Computed properties of CaWO3 (Pm-3m)

CaWO3 was modelled from BaMoO3 (Pm-3m) by replacing Mo by W, then replacing Ba by Ca.

How was it computed?
Structure relaxed by r2SCAN in the program VASP. Relaxed separately: PBEsol (VASP) and the machine-learned potential PET-OMAD-S.

Computing times, on virtual CPUs of a shared Intel Xeon server
Method | k-points | One run
r2SCAN (VASP) | 10×10×10 | not given
PBEsol (VASP) | 10×10×10 | not given
MS2 (GPAW) | 10×10×10 | 3.1 min on 2 CPUs
PET-OMAD-S | n/a | under 1 s on 1 CPU
One run is the wall time to compute the 5-atom cell from scratch, at fixed geometry with those k-points, plus any analysis of its bands, orbitals and charges, which differs between methods.

A machine-learned potential finds that this structure, once disturbed, distorts and gains at least 168 meV per atom. The density of states is a broadened average over interpolated bands, and can be 20% or more from the value at the Fermi level itself.

What does the calculation predict?
Property | r2SCAN | PBEsol | PET-OMAD-S
Formation energy (eV/atom) | −2.470 | −2.375 | n/a
Volume per atom (Å³) | 12.32 | 12.19 | 12.19
Bulk modulus (GPa) | 216 | 215 | 208
Density of states at E_F (states/eV per atom) | 0.32 | 0.32 | n/a
Shear modulus (GPa) | 56 | 50 | 39
Debye temperature from elasticity (K) | 402 | 380 | 337
Highest phonon at Γ (cm⁻¹) | 711 | 717 | 703

It has no band gap in r2SCAN, and the states at the Fermi level are mainly W d.

What is known of its stability?
At 0 K, r2SCAN finds it unstable, with imaginary vibration at the zone centre (down to 55i cm⁻¹).

Where are the atoms?
{"space_group": "Pm-3m (No. 221)", "abc_angstrom": [3.95, 3.95, 3.95], "angles": [90, 90, 90], "sites": [["O", "3d", 0, 0, 0.5], ["W", "1a", 0, 0, 0], ["Ca", "1b", 0.5, 0.5, 0.5]]}